Relaxed structures: Mo6CoPt

One point defect at a time was put into Mo6CoPt: Mo vacancy (next to 8 Mo and 4 Pt); Co-on-Mo antisite (next to 2 Co, 8 Mo and 2 Pt); C interstitial. The perfect cell has 32 atoms. Its lattice was held, and the atoms relaxed.

Mo6CoPt (P4/mmm), relaxed in r2SCAN:
{"group": "P4/mmm", "cell": {"a": 3.916, "c": 7.721}, "sites": [["Co", "1b", 0, 0, 0.5], ["Mo", "1c", 0.5, 0.5, 0], ["Mo", "1d", 0.5, 0.5, 0.5], ["Mo", "4i", 0, 0.5, 0.2594], ["Pt", "1a", 0, 0, 0]]}

Mo6CoPt (P4/mmm), relaxed in PBEsol:
{"group": "P4/mmm", "cell": {"a": 3.89, "c": 7.692}, "sites": [["Co", "1b", 0, 0, 0.5], ["Mo", "1c", 0.5, 0.5, 0], ["Mo", "1d", 0.5, 0.5, 0.5], ["Mo", "4i", 0, 0.5, 0.2591], ["Pt", "1a", 0, 0, 0]]}

A neutral Mo vacancy (next to 8 Mo and 4 Pt) in Mo6CoPt (P4/mmm), 32-atom cell, relaxed in r2SCAN:
{"group": "I4/mmm", "cell": {"a": 7.832, "c": 15.443}, "sites": [["Co", "8f", 0.25, 0.25, 0.25], ["Mo", "2a", 0, 0, 0], ["Mo", "4c", 0, 0.5, 0], ["Mo", "4d", 0, 0.5, 0.25], ["Mo", "4e", 0, 0, 0.2471], ["Mo", "16n", 0, 0.2451, 0.3719], ["Mo", "16n", 0, 0.2535, 0.1303], ["Pt", "8h", 0.2478, 0.2478, 0.5]]}

A neutral Mo vacancy (next to 8 Mo and 4 Pt) in Mo6CoPt (P4/mmm), 32-atom cell, relaxed in PBEsol:
{"group": "I4/mmm", "cell": {"a": 7.78, "c": 15.384}, "sites": [["Co", "8f", 0.25, 0.25, 0.25], ["Mo", "2a", 0, 0, 0], ["Mo", "4c", 0, 0.5, 0], ["Mo", "4d", 0, 0.5, 0.25], ["Mo", "4e", 0, 0, 0.247], ["Mo", "16n", 0, 0.2452, 0.372], ["Mo", "16n", 0, 0.2535, 0.1301], ["Pt", "8h", 0.2479, 0.2479, 0.5]]}

A neutral Co-on-Mo antisite (next to 2 Co, 8 Mo and 2 Pt) in Mo6CoPt (P4/mmm), 32-atom cell, relaxed in r2SCAN:
32
Lattice="0 7.8324 0 -7.8324 0 0 3.9162 3.9162 7.7214" pbc="T T T"
Mo -5.874 1.938 0.02
Pt -7.762 3.916 0.026
Pt -3.987 3.916 0.026
Mo -5.874 5.894 0.02
Pt -7.771 7.832 0.02
Pt -3.978 7.832 0.02
Mo -1.958 1.95 0.063
Mo -1.958 5.883 0.063
Mo -4.011 1.897 2.003
Mo 0.095 1.897 2.003
Mo -1.958 3.916 1.956
Mo -4.011 5.935 2.003
Mo 0.095 5.935 2.003
Co -5.874 7.832 1.953
Mo -1.958 7.832 2.004
Mo -5.874 3.916 2.116
Mo -1.958 1.997 3.773
Co -3.98 3.916 3.836
Co 0.064 3.916 3.836
Mo -1.958 5.835 3.773
Co -3.975 7.832 3.823
Co 0.059 7.832 3.823
Mo 1.958 6.025 3.873
Mo 1.958 9.64 3.873
Mo -1.958 3.916 5.64
Mo -1.958 7.832 5.588
Mo -3.912 5.875 5.716
Mo -0.004 5.875 5.716
Mo -3.912 9.79 5.716
Mo -0.004 9.79 5.716
Mo 1.958 3.916 5.779
Mo 1.958 7.832 5.875

A neutral Co-on-Mo antisite (next to 2 Co, 8 Mo and 2 Pt) in Mo6CoPt (P4/mmm), 32-atom cell, relaxed in PBEsol:
32
Lattice="0 7.78 0 -7.78 0 0 3.89 3.89 7.6921" pbc="T T T"
Mo -5.835 1.925 0.018
Pt -7.724 3.89 0.023
Pt -3.946 3.89 0.023
Mo -5.835 5.855 0.018
Pt -7.729 7.78 0.02
Pt -3.941 7.78 0.02
Mo -1.945 1.938 0.056
Mo -1.945 5.842 0.056
Co -5.835 7.78 1.945
Mo -3.974 1.892 1.994
Mo 0.084 1.892 1.994
Mo -1.945 3.89 1.958
Mo -3.974 5.888 1.994
Mo 0.084 5.888 1.994
Mo -1.945 7.78 1.997
Mo -5.835 3.89 2.081
Mo -1.945 1.979 3.776
Co -3.939 3.89 3.824
Co 0.049 3.89 3.824
Mo -1.945 5.801 3.776
Mo 1.945 5.965 3.85
Co -3.942 7.78 3.81
Co 0.052 7.78 3.81
Mo 1.945 9.595 3.85
Mo -1.945 3.89 5.633
Mo -1.945 7.78 5.589
Mo -3.891 5.836 5.697
Mo 0.001 5.836 5.697
Mo -3.891 9.724 5.697
Mo 0.001 9.724 5.697
Mo 1.945 3.89 5.752
Mo 1.945 7.78 5.832

A neutral C interstitial in Mo6CoPt (P4/mmm), 32-atom cell, relaxed in r2SCAN:
{"group": "Immm", "cell": {"a": 7.832, "b": 7.832, "c": 15.443}, "sites": [["C", "2d", 0, 0.5, 0], ["Co", "4e", 0.2498, 0.5, 0.5], ["Co", "4f", 0.2476, 0.5, 0], ["Mo", "4g", 0, 0.2355, 0], ["Mo", "4h", 0, 0.2486, 0.5], ["Mo", "4i", 0, 0, 0.1258], ["Mo", "4i", 0, 0, 0.3807], ["Mo", "4j", 0, 0.5, 0.1299], ["Mo", "4j", 0, 0.5, 0.3813], ["Mo", "8l", 0, 0.2436, 0.2534], ["Mo", "16o", 0.248, 0.2481, 0.1209], ["Pt", "8m", 0.2475, 0.5, 0.2502]]}

A neutral C interstitial in Mo6CoPt (P4/mmm), 32-atom cell, relaxed in PBEsol:
{"group": "Immm", "cell": {"a": 7.78, "b": 7.78, "c": 15.384}, "sites": [["C", "2d", 0, 0.5, 0], ["Co", "4e", 0.25, 0.5, 0.5], ["Co", "4f", 0.248, 0.5, 0], ["Mo", "4g", 0, 0.2352, 0], ["Mo", "4h", 0, 0.2492, 0.5], ["Mo", "4i", 0, 0, 0.1257], ["Mo", "4i", 0, 0, 0.3807], ["Mo", "4j", 0, 0.5, 0.13], ["Mo", "4j", 0, 0.5, 0.3811], ["Mo", "8l", 0, 0.2441, 0.2532], ["Mo", "16o", 0.2483, 0.2484, 0.121], ["Pt", "8m", 0.2479, 0.5, 0.2502]]}
